Relaxed structures: ScNi2

In ScNi2, one Sc atom in 8 was replaced by Ti or Ta. All runs used one cell of 24 atoms, in which the atoms and the lattice relaxed.

ScNi2 (Fd-3m), relaxed in revTPSS (VASP):
{"group": "Fd-3m", "origin": 2, "cell": {"a": 6.822}, "sites": [["Ni", "16d", 0, 0, 0.5], ["Sc", "8a", 0.125, 0.125, 0.125]]}

Ti substituting for Sc in ScNi2 (Fd-3m), 1 in 8, relaxed in revTPSS (VASP):
{"group": "P-43m", "cell": {"a": 6.796}, "sites": [["Ni", "4e", 0.3748, 0.3748, 0.6252], ["Ni", "12i", 0.1233, 0.1233, 0.6284], ["Sc", "3c", 0, 0.5, 0.5], ["Sc", "4e", 0.2476, 0.2476, 0.2476], ["Ti", "1a", 0, 0, 0]]}

Ta substituting for Sc in ScNi2 (Fd-3m), 1 in 8, relaxed in PBEsol (VASP):
{"group": "P-43m", "cell": {"a": 6.795}, "sites": [["Ni", "4e", 0.3746, 0.3746, 0.6254], ["Ni", "12i", 0.1224, 0.1224, 0.6297], ["Sc", "3c", 0, 0.5, 0.5], ["Sc", "4e", 0.2508, 0.2508, 0.2508], ["Ta", "1a", 0, 0, 0]]}

Ta substituting for Sc in ScNi2 (Fd-3m), 1 in 8, relaxed in revTPSS (VASP):
{"group": "P-43m", "cell": {"a": 6.803}, "sites": [["Ni", "4e", 0.3746, 0.3746, 0.6254], ["Ni", "12i", 0.1224, 0.1224, 0.6297], ["Sc", "3c", 0, 0.5, 0.5], ["Sc", "4e", 0.2507, 0.2507, 0.2507], ["Ta", "1a", 0, 0, 0]]}
